Relaxed structures: TaS2

The amount of O in TaS2 was varied, by putting it in place of one S atom in cells of 48, 27 and 12 atoms. In each cell the atoms and the lattice relaxed.

O substituting for S in TaS2 (R-3m), 3.12% O, relaxed in r2SCAN+D3(BJ) (our DFT code) (doubtful: the cells may differ in a second way, such as a distortion that only some of them made, so their differences needn't come from the stated change):
{"group": "R3m", "cell": {"a": 13.403, "c": 18.211}, "sites": [["O", "3a", 0, 0, 0.2955], ["S", "3a", 0, 0, 0.7442], ["S", "9b", 0.0823, 0.1646, 0.9115], ["S", "9b", 0.0862, 0.1725, 0.4161], ["S", "9b", 0.1636, 0.0818, 0.0884], ["S", "9b", 0.1642, 0.0821, 0.5787], ["S", "9b", 0.1668, 0.3335, 0.0828], ["S", "9b", 0.1677, 0.3355, 0.5796], ["S", "18c", 0.0029, 0.2527, 0.748], ["S", "18c", 0.0847, 0.4176, 0.9192], ["Ta", "3a", 0, 0, 0.9991], ["Ta", "9b", 0.0854, 0.1709, 0.6632], ["Ta", "9b", 0.17, 0.085, 0.3345], ["Ta", "9b", 0.1737, 0.3473, 0.3329], ["Ta", "18c", 0.0977, 0.428, 0.6659]]}

O substituting for S in TaS2 (R-3m), 3.12% O, relaxed in rVV10 (our DFT code) (doubtful: the cells may differ in a second way, such as a distortion that only some of them made, so their differences needn't come from the stated change):
{"group": "R3m", "cell": {"a": 13.566, "c": 18.299}, "sites": [["O", "3a", 0, 0, 0.2951], ["S", "3a", 0, 0, 0.7453], ["S", "9b", 0.0824, 0.1648, 0.9104], ["S", "9b", 0.0861, 0.1721, 0.4169], ["S", "9b", 0.1636, 0.0818, 0.0895], ["S", "9b", 0.1644, 0.0822, 0.5781], ["S", "9b", 0.1668, 0.3337, 0.0836], ["S", "9b", 0.1676, 0.3352, 0.5786], ["S", "18c", 0.0027, 0.2528, 0.7489], ["S", "18c", 0.0847, 0.4177, 0.9182], ["Ta", "3a", 0, 0, 0.9991], ["Ta", "9b", 0.0854, 0.1707, 0.6635], ["Ta", "9b", 0.1704, 0.0852, 0.3342], ["Ta", "9b", 0.173, 0.346, 0.333], ["Ta", "18c", 0.0978, 0.4279, 0.6658]]}

O substituting for S in TaS2 (R-3m), 3.12% O, relaxed in HSE06+D3(BJ) (our DFT code) (doubtful: the cells may differ in a second way, such as a distortion that only some of them made, so their differences needn't come from the stated change):
{"group": "R3m", "cell": {"a": 13.211, "c": 17.568}, "sites": [["O", "3a", 0, 0, 0.2929], ["S", "3a", 0, 0, 0.748], ["S", "9b", 0.0821, 0.1643, 0.9075], ["S", "9b", 0.0865, 0.173, 0.4179], ["S", "9b", 0.1625, 0.0812, 0.5742], ["S", "9b", 0.1629, 0.0814, 0.0927], ["S", "9b", 0.167, 0.334, 0.0864], ["S", "9b", 0.1677, 0.3354, 0.5764], ["S", "18c", 0.0002, 0.2502, 0.2494], ["S", "18c", 0.0034, 0.2535, 0.7519], ["Ta", "3a", 0, 0, 0.999], ["Ta", "9b", 0.0853, 0.1706, 0.6632], ["Ta", "9b", 0.171, 0.0855, 0.3337], ["Ta", "9b", 0.1762, 0.3524, 0.3332], ["Ta", "18c", 0.0989, 0.4292, 0.6661]]}

O substituting for S in TaS2 (R-3m), 5.56% O, relaxed in r2SCAN+D3(BJ) (our DFT code) (doubtful: the cells may differ in a second way, such as a distortion that only some of them made, so their differences needn't come from the stated change):
27
Lattice="-5.0177 0.9712 6.0889 5.0177 0.9712 6.0889 0 7.7148 -6.0798" pbc="T T T"
S -1.633 4.872 -1.596
S 1.633 4.872 -1.596
S -3.309 7.728 -1.498
S 3.309 7.728 -1.498
O 0 7.727 -0.753
Ta 0 0.196 -0.061
Ta -1.513 2.904 -0.046
Ta 1.513 2.904 -0.046
Ta -3.246 5.712 -0.001
Ta 0 5.665 0.046
Ta 3.246 5.712 -0.001
S -1.684 6.747 1.542
S 1.684 6.747 1.542
S 0 3.866 1.615
S -1.677 2.887 4.55
S 1.677 2.887 4.55
S 0 5.798 4.583
Ta -1.643 0.99 6.048
Ta 1.643 0.99 6.048
Ta 0 3.84 6.063
S 0 7.754 7.455
S -3.311 1.931 7.58
S 3.311 1.931 7.58
S 0 1.955 7.638
S -1.693 4.793 7.57
S 1.693 4.793 7.57
S 0 3.898 10.472

O substituting for S in TaS2 (R-3m), 5.56% O, relaxed in rVV10 (our DFT code) (doubtful: the cells may differ in a second way, such as a distortion that only some of them made, so their differences needn't come from the stated change):
27
Lattice="-5.0788 0.9868 6.1182 5.0788 0.9868 6.1182 0 7.8108 -6.1046" pbc="T T T"
S -3.347 7.826 -1.507
S 3.347 7.826 -1.507
O 0 7.827 -0.758
Ta 0 0.205 -0.058
Ta -1.54 2.953 -0.045
Ta 1.54 2.953 -0.045
Ta -3.262 5.766 0.006
Ta 3.262 5.766 0.006
Ta 0 5.729 0.051
S 0 3.908 1.644
S -1.704 6.835 1.568
S 1.704 6.835 1.568
S -3.431 5.924 4.487
S 3.431 5.924 4.487
S -1.697 2.931 4.552
S 1.697 2.931 4.552
S 0 5.879 4.599
Ta -1.661 1.015 6.071
Ta 1.661 1.015 6.071
Ta 0 3.892 6.091
S 0 7.85 7.488
S -3.35 1.96 7.632
S 3.35 1.96 7.632
S -1.709 4.852 7.632
S 1.709 4.852 7.632
S 0 1.985 7.694
S 0 3.961 10.511

O substituting for S in TaS2 (R-3m), 5.56% O, relaxed in HSE06+D3(BJ) (our DFT code) (doubtful: the cells may differ in a second way, such as a distortion that only some of them made, so their differences needn't come from the stated change):
27
Lattice="-4.9452 0.9547 5.8752 4.9452 0.9547 5.8752 0 7.5983 -5.8687" pbc="T T T"
S -3.271 7.608 -1.498
S 3.271 7.608 -1.498
O 0 7.607 -0.782
Ta 0 0.205 -0.052
Ta -1.505 2.868 -0.039
Ta 1.505 2.868 -0.039
Ta -3.187 5.601 -0.006
Ta 0 5.575 0.039
Ta 3.187 5.601 -0.006
S -3.281 3.757 1.501
S 3.281 3.757 1.501
S -1.658 6.648 1.537
S 1.658 6.648 1.537
S 0 3.805 1.622
S -1.659 2.852 4.321
S 1.659 2.852 4.321
S -3.339 5.749 4.256
S 3.339 5.749 4.256
S 0 5.707 4.36
Ta -1.616 0.987 5.83
Ta 1.616 0.987 5.83
Ta 0 3.772 5.85
S 0 7.627 7.236
S -3.26 1.9 7.383
S 0 1.915 7.436
S 3.26 1.9 7.383
S 0 3.849 10.052

O substituting for S in TaS2 (R-3m), 12.5% O, relaxed in r2SCAN+D3(BJ) (our DFT code):
{"group": "R3m", "cell": {"a": 6.626, "c": 18.194}, "sites": [["O", "3a", 0, 0, 0.2811], ["S", "3a", 0, 0, 0.7448], ["S", "9b", 0.0009, 0.5005, 0.75], ["S", "9b", 0.002, 0.501, 0.2457], ["Ta", "3a", 0, 0, 0.9971], ["Ta", "9b", 0.007, 0.5035, 0.9967]]}

O substituting for S in TaS2 (R-3m), 12.5% O, relaxed in rVV10 (our DFT code):
{"group": "R3m", "cell": {"a": 6.708, "c": 18.27}, "sites": [["O", "3a", 0, 0, 0.2804], ["S", "3a", 0, 0, 0.7457], ["S", "9b", 0.001, 0.5005, 0.7509], ["S", "9b", 0.0019, 0.5009, 0.2446], ["Ta", "3a", 0, 0, 0.9971], ["Ta", "9b", 0.0067, 0.5033, 0.9967]]}

O substituting for S in TaS2 (R-3m), 12.5% O, relaxed in rev-vdW-DF2 (VASP):
{"group": "R3m", "cell": {"a": 6.611, "c": 18.217}, "sites": [["O", "3a", 0, 0, 0.2795], ["S", "3a", 0, 0, 0.7462], ["S", "9b", 0.0007, 0.5004, 0.7511], ["S", "9b", 0.0018, 0.5009, 0.2445], ["Ta", "3a", 0, 0, 0.9972], ["Ta", "9b", 0.0066, 0.5033, 0.9967]]}

O substituting for S in TaS2 (R-3m), 12.5% O, relaxed in HSE06+D3(BJ) (our DFT code):
{"group": "R3m", "cell": {"a": 6.527, "c": 17.552}, "sites": [["O", "3a", 0, 0, 0.278], ["S", "3a", 0, 0, 0.7484], ["S", "9b", 0.0004, 0.5002, 0.7537], ["S", "9b", 0.0019, 0.501, 0.242], ["Ta", "3a", 0, 0, 0.9974], ["Ta", "9b", 0.0068, 0.5034, 0.9964]]}
